Crystal record: PdAuSn6Bi2 (P2)

The starting structure is that of AuSn4 (Ccce), with 1/2 of the Au replaced by Pd and 1/4 of the Sn replaced by Bi in one ordered arrangement.

How was it computed?
The geometry is from PBEsol (VASP, 450 eV cutoff) under symmetry constraints. Values from the machine-learned potential PET-MAD-S 1.6 follow a separate relaxation.

Computing times, on virtual CPUs of a shared Intel Xeon server
Method | k-points | One run
PBEsol (VASP) | 5×5×5 | 4 min on 2 CPUs
r2SCAN (VASP) | 5×5×5 | 3 min on 8 CPUs
PET-MAD-S 1.6 | n/a | under 1 s on 1 CPU
One run is the wall time to compute the 10-atom cell from scratch, at fixed geometry with those k-points, plus any analysis of its bands, orbitals and charges, which differs between methods.

The density of states is a broadened average over interpolated bands, and can be 20% or more from the value at the Fermi level itself.

What does the calculation predict?
Property | Method and value
Formation energy (eV/atom) | PBEsol gives −0.171, PET-MAD-S 1.6 gives −0.030
Volume per atom (Å³) | PBEsol gives 25.23, PET-MAD-S 1.6 gives 26.10
Bulk modulus (GPa) | PET-MAD-S 1.6 gives 54
Density of states at E_F (states/eV per atom) | PBEsol gives 0.39

It has no band gap in PBEsol. With 7×6×7 k-points in place of 5×5×5, PBEsol gives a density of states at E_F of 0.47 states/eV per atom.

What is known of its stability?
At 0 K, PET-MAD-S 1.6 finds no imaginary vibration in a supercell of 80 atoms.

Where are the atoms?
The crystal is monoclinic (P2). Its primitive cell in extended XYZ format, in Å:
10
Lattice="6.5578 0 -0.0385 0 6.558 0 -3.3176 0 5.8858" pbc="T T T"
Pd 3.279 3.208 -0.019
Sn 4.424 1.191 1.477
Sn -1.183 1.191 4.371
Sn 1.134 2.2 1.479
Sn -2.24 4.322 4.388
Sn 5.481 4.322 1.459
Sn 2.106 2.2 4.368
Au 0 6.551 0
Bi 2.32 5.442 1.5
Bi 0.92 5.442 4.347